Relaxed structures: TlHgCl3

In TlHgCl3, one Tl atom in 8 was replaced by Zn, Cd or Pb. All runs used one cell of 40 atoms, in which the atoms and the lattice relaxed.

TlHgCl3 (Pnma), relaxed in r2SCAN (our DFT code):
{"group": "Pnma", "cell": {"a": 9.255, "b": 4.382, "c": 14.071}, "sites": [["Cl", "4c", 0.0449, 0.75, 0.6035], ["Cl", "4c", 0.1555, 0.75, 0.0163], ["Cl", "4c", 0.2294, 0.25, 0.7964], ["Hg", "4c", 0.1713, 0.75, 0.4534], ["Tl", "4c", 0.0475, 0.25, 0.1646]]}

TlHgCl3 (Pnma), relaxed in HSE06 (our DFT code):
{"group": "Pnma", "cell": {"a": 9.888, "b": 4.494, "c": 14.198}, "sites": [["Cl", "4c", 0.0486, 0.25, 0.6019], ["Cl", "4c", 0.1542, 0.25, 0.0225], ["Cl", "4c", 0.2375, 0.75, 0.8079], ["Hg", "4c", 0.1685, 0.25, 0.4592], ["Tl", "4c", 0.026, 0.75, 0.1536]]}

TlHgCl3 (Pnma), relaxed in AM05 (SIESTA) (doubtful: it relaxed to a cell whose proportions differ from the given one's by over 8%):
{"group": "Pnma", "cell": {"a": 8.776, "b": 4.071, "c": 14.518}, "sites": [["Cl", "4c", 0.0228, 0.25, 0.6023], ["Cl", "4c", 0.1601, 0.25, 0.0065], ["Cl", "4c", 0.2071, 0.75, 0.785], ["Hg", "4c", 0.1721, 0.25, 0.4444], ["Tl", "4c", 0.069, 0.75, 0.1747]]}

TlHgCl3 (Pnma), relaxed in rev-vdW-DF2 (CP2K) (doubtful: it relaxed to a cell whose proportions differ from the given one's by over 8%):
{"group": "Pnma", "cell": {"a": 8.932, "b": 4.192, "c": 14.577}, "sites": [["Cl", "4c", 0.0325, 0.25, 0.6044], ["Cl", "4c", 0.1586, 0.25, 0.0087], ["Cl", "4c", 0.2114, 0.75, 0.7864], ["Hg", "4c", 0.1709, 0.25, 0.4454], ["Tl", "4c", 0.0665, 0.75, 0.1734]]}

Cd substituting for Tl in TlHgCl3 (Pnma), 1 in 8, relaxed in r2SCAN (our DFT code) (doubtful: the result may have an error that comes from the set-up or the analysis):
40
Lattice="0 -8.7143 0 9.2828 0 0.1343 0.1917 4.3572 14.1551" pbc="T T T"
Cl 7.951 -7.625 0.378
Cl 7.913 -3.268 0.387
Hg 3.095 -7.625 0.702
Hg 3.148 -3.268 0.708
Cl 5.127 -5.492 1.568
Cl 5.127 -1.044 1.568
Tl 8.876 -5.453 2.494
Tl 8.876 -1.083 2.494
Cl 2.145 -7.625 2.91
Cl 2.214 -3.268 2.908
Cl 6.59 -3.268 4.365
Cl 6.832 1.089 4.404
Tl 4.198 -5.463 4.73
Tl 4.198 -1.073 4.73
Cl 0.274 -5.294 5.563
Cl 0.274 -1.242 5.563
Hg 7.763 -3.268 6.43
Cl 2.895 1.089 6.591
Hg 7.905 1.089 6.572
Cl 3.379 -3.268 6.907
Cl 5.991 -5.786 7.666
Cl 5.991 -0.749 7.666
Hg 1.575 -5.203 7.848
Hg 1.575 -1.333 7.848
Cd 4.447 1.089 8.622
Cl 9.216 1.089 8.621
Cl 8.587 -3.268 8.685
Tl 5.344 -3.268 9.621
Cl 3.075 -0.734 9.923
Cl 3.075 2.913 9.923
Cl 7.492 -1.127 11.441
Cl 7.492 3.305 11.441
Tl 0.692 1.089 11.836
Tl 0.637 -3.268 11.948
Cl 4.516 -3.268 12.776
Cl 4.574 1.089 12.807
Hg 6.502 -1.072 13.614
Hg 6.502 3.25 13.614
Cl 1.715 -1.086 13.957
Cl 1.715 3.265 13.957

Cd substituting for Tl in TlHgCl3 (Pnma), 1 in 8, relaxed in PBEsol (our DFT code) (doubtful: the result may have an error that comes from the set-up or the analysis):
40
Lattice="0 -8.566 0 9.1518 0 0.1437 0.2054 4.283 14.0045" pbc="T T T"
Cl 7.829 -7.495 0.403
Cl 7.805 -3.212 0.403
Hg 3.052 -7.495 0.698
Hg 3.09 -3.212 0.721
Cl 5.011 -5.397 1.571
Cl 5.011 -1.028 1.571
Tl 8.763 -5.368 2.488
Tl 8.763 -1.056 2.488
Cl 2.091 -7.495 2.9
Cl 2.143 -3.212 2.914
Cl 6.481 -3.212 4.302
Cl 6.68 1.071 4.327
Tl 4.156 -5.365 4.671
Tl 4.156 -1.059 4.671
Cl 0.244 -5.248 5.488
Cl 0.244 -1.176 5.488
Hg 7.694 -3.212 6.339
Cl 2.863 1.071 6.504
Hg 7.776 1.071 6.492
Cl 3.286 -3.212 6.866
Cl 5.934 -5.671 7.576
Cl 5.934 -0.754 7.576
Hg 1.546 -5.146 7.777
Hg 1.546 -1.278 7.777
Cd 4.395 1.071 8.526
Cl 9.13 1.071 8.538
Cl 8.546 -3.212 8.59
Tl 5.291 -3.212 9.522
Cl 3.071 -0.729 9.839
Cl 3.071 2.871 9.839
Cl 7.45 -1.12 11.323
Cl 7.45 3.261 11.323
Tl 0.688 1.071 11.709
Tl 0.619 -3.212 11.831
Cl 4.511 -3.212 12.635
Cl 4.56 1.071 12.688
Hg 6.427 -1.048 13.481
Hg 6.427 3.189 13.481
Cl 1.706 -1.064 13.816
Cl 1.706 3.206 13.816

Cd substituting for Tl in TlHgCl3 (Pnma), 1 in 8, relaxed in rev-vdW-DF2 (CP2K) (doubtful: the result may have an error that comes from the set-up or the analysis):
40
Lattice="0 -8.501 0 8.9312 0 0.1889 0.2618 4.2505 14.5567" pbc="T T T"
Cl 7.573 -7.438 0.267
Cl 7.581 -3.188 0.339
Hg 2.977 -3.188 0.842
Hg 2.99 -7.438 0.859
Cl 4.81 -5.328 1.634
Cl 4.81 -1.048 1.634
Tl 8.303 -5.355 2.675
Tl 8.303 -1.021 2.675
Cl 1.916 -7.438 3.147
Cl 1.873 -3.188 3.096
Cl 6.293 -3.188 4.41
Cl 6.277 1.063 4.359
Tl 3.837 -5.3 4.789
Tl 3.837 -1.076 4.789
Cl 0.256 -5.336 5.67
Cl 0.256 -1.04 5.67
Hg 7.559 -3.188 6.551
Hg 7.606 1.063 6.595
Cl 2.947 1.063 6.963
Cl 3.106 -3.188 7.331
Cl 5.972 -5.591 7.831
Cl 5.972 -0.785 7.831
Hg 1.555 -5.238 8.265
Hg 1.555 -1.137 8.265
Cl 8.568 -3.188 8.897
Cd 4.548 1.063 9.035
Cl 8.955 1.063 9.037
Tl 5.404 -3.188 10.038
Cl 3.25 -0.752 10.406
Cl 3.25 2.877 10.406
Cl 7.433 -1.068 11.642
Cl 7.433 3.194 11.642
Tl 0.908 1.063 12.11
Tl 0.841 -3.188 12.17
Cl 4.502 -3.188 13.146
Cl 4.522 1.063 13.191
Hg 6.315 -1.034 13.896
Hg 6.315 3.159 13.896
Cl 1.726 -1.089 14.455
Cl 1.726 3.214 14.455

Pb substituting for Tl in TlHgCl3 (Pnma), 1 in 8, relaxed in r2SCAN (our DFT code):
40
Lattice="0 -8.8806 0 9.1318 0 0.0356 0.0584 4.4403 14.0709" pbc="T T T"
Cl 7.689 -7.77 0.232
Cl 7.649 -3.33 0.216
Hg 2.957 -7.77 0.666
Hg 3.001 -3.33 0.668
Cl 4.938 -5.612 1.435
Cl 4.938 -1.048 1.435
Tl 8.593 -5.496 2.375
Tl 8.593 -1.165 2.375
Cl 2.028 -7.77 2.875
Cl 2.155 -3.33 2.911
Cl 6.399 -3.33 3.948
Cl 6.787 1.11 4.214
Tl 4.169 -5.509 4.658
Tl 4.169 -1.151 4.658
Cl 0.452 -5.469 5.604
Cl 0.452 -1.192 5.604
Hg 7.868 1.11 6.354
Hg 7.264 -3.33 6.46
Cl 3.331 -3.33 6.819
Cl 3.098 1.11 6.93
Cl 5.987 -5.874 7.486
Cl 5.987 -0.786 7.486
Hg 1.535 -5.338 7.765
Hg 1.535 -1.322 7.765
Cl 8.945 1.11 8.519
Cl 8.964 -3.33 8.751
Pb 4.756 1.11 9.082
Tl 5.313 -3.33 9.371
Cl 2.709 -5.573 9.875
Cl 2.709 -1.087 9.875
Cl 7.075 -1.058 11.185
Cl 7.075 3.278 11.185
Tl 0.58 -3.33 11.802
Tl 0.482 1.11 11.792
Cl 4.158 -3.33 12.599
Cl 4.212 1.11 12.611
Hg 6.169 -1.13 13.396
Hg 6.169 3.35 13.396
Cl 1.458 -1.068 13.877
Cl 1.458 3.288 13.877

Pb substituting for Tl in TlHgCl3 (Pnma), 1 in 8, relaxed in PBEsol (our DFT code):
40
Lattice="0 -8.6824 0 9.0198 0 0.0148 0.0265 4.3412 13.8696" pbc="T T T"
Cl 7.571 -7.597 0.195
Cl 7.554 -3.256 0.195
Hg 2.925 -7.597 0.669
Hg 2.936 -3.256 0.658
Cl 4.836 -5.474 1.411
Cl 4.836 -1.038 1.411
Tl 8.493 -5.38 2.349
Tl 8.493 -1.131 2.349
Cl 1.974 -7.597 2.865
Cl 2.08 -3.256 2.897
Cl 6.34 -3.256 3.893
Cl 6.642 1.085 4.078
Tl 4.145 -5.392 4.575
Tl 4.145 -1.12 4.575
Cl 0.376 -5.367 5.511
Cl 0.376 -1.145 5.511
Hg 7.745 1.085 6.222
Hg 7.159 -3.256 6.404
Cl 3.26 -3.256 6.706
Cl 3.067 1.085 6.83
Cl 5.925 -5.739 7.342
Cl 5.925 -0.773 7.342
Hg 1.525 -5.259 7.645
Hg 1.525 -1.253 7.645
Cl 8.863 1.085 8.389
Cl 8.896 -3.256 8.607
Pb 4.711 1.085 9.025
Tl 5.201 -3.256 9.217
Cl 2.722 -5.461 9.753
Cl 2.722 -1.051 9.753
Cl 6.954 -1.014 10.961
Cl 6.954 3.184 10.961
Tl 0.525 -3.256 11.636
Tl 0.42 1.085 11.606
Cl 4.096 -3.256 12.401
Cl 4.137 1.085 12.406
Hg 6.048 -1.099 13.175
Hg 6.048 3.27 13.175
Cl 1.389 -1.053 13.672
Cl 1.389 3.223 13.672

Pb substituting for Tl in TlHgCl3 (Pnma), 1 in 8, relaxed in HSE06 (our DFT code) (doubtful: the result may have an error that comes from the set-up or the analysis):
40
Lattice="0 -9.163 0 9.8094 0 0.0359 0.0627 4.5815 14.1943" pbc="T T T"
Cl 8.184 -3.436 0.336
Cl 8.266 -8.018 0.417
Hg 3.222 -3.436 0.531
Hg 3.19 -8.018 0.553
Cl 5.296 -5.795 1.431
Cl 5.296 -1.077 1.431
Tl 9.524 -5.693 2.233
Tl 9.524 -1.179 2.233
Cl 2.212 -8.018 2.675
Cl 2.369 -3.436 2.722
Cl 6.92 -3.436 4.356
Cl 7.422 1.145 4.41
Tl 4.795 -5.623 4.795
Tl 4.795 -1.249 4.795
Cl 0.436 -5.585 5.705
Cl 0.436 -1.287 5.705
Hg 8.434 1.145 6.517
Cl 3.562 -3.436 6.768
Hg 7.904 -3.436 6.824
Cl 3.343 1.145 6.79
Cl 6.339 -6.104 7.624
Cl 6.339 -0.769 7.624
Hg 1.645 -5.478 7.722
Hg 1.645 -1.394 7.722
Cl 9.59 1.145 8.553
Cl 9.774 -3.436 8.844
Pb 4.87 1.145 8.945
Tl 5.416 -3.436 9.259
Cl 2.869 -5.754 9.732
Cl 2.869 -1.118 9.732
Cl 7.572 -1.202 11.51
Cl 7.572 3.492 11.51
Tl 0.321 -3.436 12.057
Tl 0.226 1.145 12.054
Cl 4.408 -3.436 12.71
Cl 4.54 1.145 12.73
Hg 6.606 -1.175 13.64
Hg 6.606 3.466 13.64
Cl 1.552 -1.062 13.885
Cl 1.552 3.353 13.885

Pb substituting for Tl in TlHgCl3 (Pnma), 1 in 8, relaxed in rev-vdW-DF2 (CP2K) (doubtful: it relaxed to a cell whose proportions differ from the given one's by over 8%):
40
Lattice="0 -8.436 0 8.8403 0 0.0324 0.0496 4.218 14.6127" pbc="T T T"
Cl 7.407 -7.382 0.056
Cl 7.392 -3.164 0.1
Hg 2.877 -7.382 0.801
Hg 2.888 -3.163 0.843
Cl 4.664 -5.298 1.504
Cl 4.664 -1.029 1.504
Tl 8.149 -5.247 2.568
Tl 8.149 -1.08 2.568
Cl 1.814 -7.382 3.108
Cl 1.848 -3.164 3.164
Cl 6.059 -3.163 3.965
Cl 6.273 1.054 4.197
Tl 3.815 -5.292 4.79
Tl 3.815 -1.035 4.79
Cl 0.394 -5.366 5.778
Cl 0.394 -0.961 5.778
Hg 7.225 -3.164 6.439
Hg 7.519 1.055 6.466
Cl 3.107 -3.164 7.224
Cl 3.055 1.055 7.383
Cl 5.892 -5.525 7.677
Cl 5.892 -0.802 7.677
Hg 1.491 -5.207 8.177
Hg 1.491 -1.12 8.177
Cl 8.694 1.055 8.95
Cl 8.741 -3.164 9.066
Pb 4.941 1.055 9.714
Tl 5.212 -3.164 9.788
Cl 2.803 -5.326 10.435
Cl 2.803 -1.001 10.435
Cl 6.954 -0.941 11.438
Cl 6.954 3.05 11.438
Tl 0.721 -3.163 12.114
Tl 0.67 1.055 12.103
Cl 4.161 -3.163 13.058
Cl 4.142 1.055 13.088
Hg 5.94 -1.053 13.783
Hg 5.94 3.162 13.783
Cl 1.422 -1.042 14.487
Cl 1.422 3.151 14.487
